Relaxed structures: MoSeTe

Biaxial strain was applied to a sheet of MoSeTe in its plane. Positive strain is tensile. Only the atoms relaxed in the strained cells.

A sheet of MoSeTe, -1.5% biaxial strain in its plane, relaxed in PBEsol (GPAW):
6
Lattice="3.2619 0 0 0 5.9763 0 0 0 16.9226" pbc="T T F"
Te 1.631 0.775 6.483
Se 0 3.794 7.273
Mo 0 0.114 8.495
Mo 1.631 2.359 8.667
Te 1.631 4.658 10.215
Se 0 1.707 10.43

A sheet of MoSeTe, -0.75% biaxial strain in its plane, relaxed in PBEsol (GPAW):
6
Lattice="3.2867 0 0 0 6.0218 0 0 0 16.9226" pbc="T T F"
Te 1.643 0.78 6.49
Se 0 3.822 7.289
Mo 0 0.12 8.493
Mo 1.643 2.374 8.668
Te 1.643 4.694 10.198
Se 0 1.721 10.423

A sheet of MoSeTe, +0.75% biaxial strain in its plane, relaxed in PBEsol (GPAW):
6
Lattice="3.3364 0 0 0 6.1128 0 0 0 16.9226" pbc="T T F"
Te 1.668 0.789 6.506
Se 0 3.876 7.318
Mo 0 0.13 8.49
Mo 1.668 2.406 8.671
Te 1.668 4.765 10.168
Se 0 1.748 10.409

A sheet of MoSeTe, +1.5% biaxial strain in its plane, relaxed in PBEsol (GPAW):
6
Lattice="3.3613 0 0 0 6.1583 0 0 0 16.9226" pbc="T T F"
Te 1.681 0.793 6.514
Se 0 3.902 7.331
Mo 0 0.134 8.49
Mo 1.681 2.423 8.672
Te 1.681 4.801 10.154
Se 0 1.762 10.401
